Relaxed structures: HfTaNbC3

The amount of B in HfTaNbC3 was varied, by putting it in place of one C atom (next to 4 Hf, 1 Nb and 1 Ta) in cells of 30 and 12 atoms. In each cell the atoms and the lattice relaxed.

B substituting for C (next to 4 Hf, 1 Nb and 1 Ta) in HfTaNbC3 (I4mm), 6.67% B, relaxed in PBE (GPAW):
{"group": "I4", "cell": {"a": 7.188, "c": 13.6}, "sites": [["B", "2a", 0, 0, 0.3667], ["C", "2a", 0, 0, 0.0353], ["C", "2a", 0, 0, 0.6987], ["C", "8c", 0.0997, 0.7005, 0.8657], ["C", "8c", 0.1004, 0.6994, 0.1978], ["C", "8c", 0.1005, 0.6993, 0.5361], ["Hf", "2a", 0, 0, 0.8675], ["Hf", "8c", 0.1013, 0.6966, 0.367], ["Nb", "2a", 0, 0, 0.5332], ["Nb", "8c", 0.1004, 0.6996, 0.034], ["Ta", "2a", 0, 0, 0.1987], ["Ta", "8c", 0.0998, 0.6999, 0.6994]]}

B substituting for C (next to 4 Hf, 1 Nb and 1 Ta) in HfTaNbC3 (I4mm), 16.7% B, relaxed in PBE (GPAW):
12
Lattice="-3.2247 3.2247 0 -3.2253 -3.2253 0 -1.6126 -1.6126 6.8143" pbc="T T T"
Ta -3.225 -3.225 0.004
C -4.838 -1.613 0.026
C -1.613 -1.613 0.038
Ta -3.225 0 0.037
C -3.225 -3.225 2.226
Nb -4.838 -1.613 2.247
C -3.225 0 2.243
Nb -1.613 -1.613 2.267
Hf -3.225 -3.225 4.539
B -4.838 -1.613 4.541
Hf -3.225 0 4.535
C -1.613 -1.613 4.557
